Relaxed structures: Mg2Ge

In Mg2Ge, a fraction x of the Mg atoms was replaced by Ca. Every composition used one cell of 12 atoms with 8 of these sites, and the atoms and the lattice relaxed.

CaMg7Ge4 (P-43m), relaxed in PBEsol (VASP):
{"group": "P-43m", "cell": {"a": 6.46}, "sites": [["Ca", "1a", 0, 0, 0], ["Ge", "4e", 0.2549, 0.2549, 0.2549], ["Mg", "1b", 0.5, 0.5, 0.5], ["Mg", "3c", 0, 0.5, 0.5], ["Mg", "3d", 0, 0, 0.5]]}

CaMgGe (F-43m), relaxed in PBEsol (VASP):
{"group": "F-43m", "cell": {"a": 6.712}, "sites": [["Ca", "4c", 0.25, 0.25, 0.25], ["Ge", "4a", 0, 0, 0], ["Mg", "4d", 0.25, 0.25, 0.75]]}

CaMgGe (F-43m), relaxed in LDA (Quantum ESPRESSO):
{"group": "F-43m", "cell": {"a": 6.616}, "sites": [["Ca", "4c", 0.25, 0.25, 0.25], ["Ge", "4a", 0, 0, 0], ["Mg", "4d", 0.25, 0.25, 0.75]]}

Ca2Ge (Fm-3m), relaxed in PBEsol (VASP):
{"group": "Fm-3m", "cell": {"a": 7.117}, "sites": [["Ca", "8c", 0.25, 0.25, 0.25], ["Ge", "4a", 0, 0, 0]]}

Ca2Ge (Fm-3m), relaxed in LDA (Quantum ESPRESSO):
{"group": "Fm-3m", "cell": {"a": 7.011}, "sites": [["Ca", "8c", 0.25, 0.25, 0.25], ["Ge", "4a", 0, 0, 0]]}
